Relaxed structures: Pt3Ni3Cd2

In Pt3Ni3Cd2, the spins of the Ni atoms were started parallel, alternating in sign from one plane of Ni to the next, or absent. The atoms, the lattice and the sizes of the moments relaxed in each state.

Pt3Ni3Cd2 (Pmmm), spins ferromagnetic, relaxed in PBEsol (our DFT code):
{"group": "Pmmm", "cell": {"a": 3.781, "b": 3.916, "c": 7.667}, "sites": [["Cd", "2s", 0.5, 0, 0.2424], ["Ni", "1a", 0, 0, 0], ["Ni", "2r", 0, 0.5, 0.2456], ["Pt", "1c", 0, 0, 0.5], ["Pt", "1f", 0.5, 0.5, 0], ["Pt", "1h", 0.5, 0.5, 0.5]]}

Pt3Ni3Cd2 (Pmmm), spins ferromagnetic, relaxed in r2SCAN (VASP) (doubtful):
{"group": "Pmmm", "cell": {"a": 3.838, "b": 3.949, "c": 7.703}, "sites": [["Cd", "2s", 0.5, 0, 0.243], ["Ni", "1a", 0, 0, 0], ["Ni", "2r", 0, 0.5, 0.245], ["Pt", "1c", 0, 0, 0.5], ["Pt", "1f", 0.5, 0.5, 0], ["Pt", "1h", 0.5, 0.5, 0.5]]}

Pt3Ni3Cd2 (Pmmm), no spin, relaxed in PBEsol (our DFT code):
{"group": "Pmmm", "cell": {"a": 3.76, "b": 3.92, "c": 7.681}, "sites": [["Cd", "2s", 0.5, 0, 0.242], ["Ni", "1a", 0, 0, 0], ["Ni", "2r", 0, 0.5, 0.246], ["Pt", "1c", 0, 0, 0.5], ["Pt", "1f", 0.5, 0.5, 0], ["Pt", "1h", 0.5, 0.5, 0.5]]}

Pt3Ni3Cd2 (Pmmm), no spin, relaxed in r2SCAN (VASP):
{"group": "Pmmm", "cell": {"a": 3.779, "b": 3.958, "c": 7.751}, "sites": [["Cd", "2s", 0.5, 0, 0.2419], ["Ni", "1a", 0, 0, 0], ["Ni", "2r", 0, 0.5, 0.2457], ["Pt", "1c", 0, 0, 0.5], ["Pt", "1f", 0.5, 0.5, 0], ["Pt", "1h", 0.5, 0.5, 0.5]]}
